Magnetic moments of TmCo2Si (Pnma)

The starting structure is that of TmPd2Ge (Pnma), with Pd replaced by Co, and Ge replaced by Si.

VASP relaxed the atoms and the lattice in PBE, with PBE PAW potentials (Si, Co, Tm_3), a 520 eV cutoff, Gaussian smearing of 0.1 eV and 4×4×5 k-points along the computed cell's own vectors. The spins are collinear and spin–orbit coupling is left out, so no moment has an orbital part. An atom's moment is the part within a sphere round it, so the atoms' moments needn't add up to the cell's.

Computing times, on virtual CPUs of a shared server
Method | k-points | Work | Runs | Total CPU time
PBE (VASP) | 4×4×5 | 1 cell of 16 atoms, relaxed | 5 | 2.2 h
A total includes any relaxation, mostly from another method's geometry, and further runs for band edges, spin states, other properties or references, whose cells and meshes can differ.

A machine-learned potential finds that the relaxed structure, once disturbed, distorts and gains about 16 meV per atom or more. The 4f electrons of Tm are frozen in the core, as in Tm³⁺, so no computed moment includes theirs. By Hund's rules the free ion has 7 μB, from spin and orbit together, and a crystal's field can lower that. The PBE formation energy is against the pure elements, each relaxed by the same method, and has no fitted corrections. In a test on known compounds, such values lay typically 0.05 eV per atom from measured enthalpies, and over 0.18 in one case of ten. It doesn't show whether the crystal is stable against other compounds.

Net spin moment of the 16-atom cell, without the 4f electrons of Tm: PBE gives 0.02 μB
Formation energy: PBE gives −0.547 eV/atom
Volume: PBE gives 14.51 Å³ per atom

In PBE the state given has no atom with a moment of 0.1 μB or more, and no gap or one of under 0.1 eV. Its spins started with sizes of 2.5 μB on Co. The crystal was first relaxed from a start with parallel spins, and two other patterns of signs were then tried at that geometry. Both ended with much the same moments as the first. An order that wasn't tried may lie lower. The relaxation kept the symmetry of the atoms and their starting spins. Any distortions of under 0.02 Å were then averaged out.

The crystal is orthorhombic, Pnma (No. 62), with a = 6.783 Å, b = 6.441 Å, c = 5.314 Å. These and the sites are of the conventional cell, and the computed one has 16 atoms.

Element | Site | Position | Spin moment in PBE, without the 4f electrons of Tm (μB)
Si | 4c | 0.3807, 1/4, 0.1411 | 0.00
Co | 8d | 0.1703, 0.0533, 0.4005 | 0.00
Tm | 4c | 0.0254, 1/4, 0.8593 | 0.00